Crystal record: HfPt2B2 (I4/mmm)

This crystal was modelled from HfCo2B2 (I4/mmm) by replacing Co by Pt.

Our DFT code relaxed the cell in r2SCAN, with our DFT code's soft PAW datasets, plane waves to 500 eV, Gaussian smearing of 0.1 eV. That geometry also served for RPA@r2SCAN (VASP). A copy was also relaxed with the hybrid HSE06 (our DFT code).

Computing times, on virtual CPUs of a shared AMD EPYC server
Method | k-points | One run
r2SCAN (our DFT code) | 11×11×11 | 44 s on 1 CPU
r2SCAN (VASP) | 11×11×11 | not given
r2SCAN+rVV10 (our DFT code) | 11×11×11 | 24 s on 1 CPU
HSE06 (our DFT code) | 9×9×9 | 24 s on 6 CPUs
RPA@r2SCAN (VASP) | n/a | not given
One run is the wall time to compute the 5-atom cell from scratch, at fixed geometry with those k-points, plus any analysis of its bands, orbitals and charges, which differs between methods. The RPA's time for a cell covers about twenty starts of its program, on the primitive cell and several k-meshes, which count as one run.

A machine-learned potential finds that this structure, once disturbed, distorts and gains at least 35 meV per atom. The RPA's numerical error is about 5 meV per atom in a crystal with a clear gap and 15 in one without, or at times three times that, so it doesn't resolve smaller differences. HSE06 tends to make a metal's bands too wide and its moments too large, so a GGA is often nearer to measurement. The density of states is a broadened average over interpolated bands, and can be 20% or more from the value at the Fermi level itself.

The crystal is tetragonal (I4/mmm). Its primitive cell in JSON:
{"lattice_angstrom": [[-3.7233, 0.0, 0.0], [0.0, 3.7233, 0.0], [1.8616, -1.8616, -4.5223]], "species": ["B", "B", "Pt", "Pt", "Hf"], "fractional": [[0.5928, 0.5928, 0.1856], [0.4072, 0.4072, 0.8144], [0.75, 0.25, 0.5], [0.25, 0.75, 0.5], [0.0, 0.0, 0.0]]}

Property | Method and value
Formation energy (eV/atom) | r2SCAN gives −0.602, HSE06 gives −0.673, RPA@r2SCAN gives −0.548
Volume per atom (Å³) | r2SCAN gives 12.54, HSE06 gives 12.46
Density of states at E_F (states/eV per atom) | r2SCAN gives 0.31, HSE06 gives 0.24
Highest phonon at Γ (cm⁻¹) | r2SCAN gives 873

It has no band gap in r2SCAN, and the states at the Fermi level are mainly Pt d and Hf d. It has none in HSE06 either.

At 0 K, PBEsol in our DFT code finds it unstable against strain.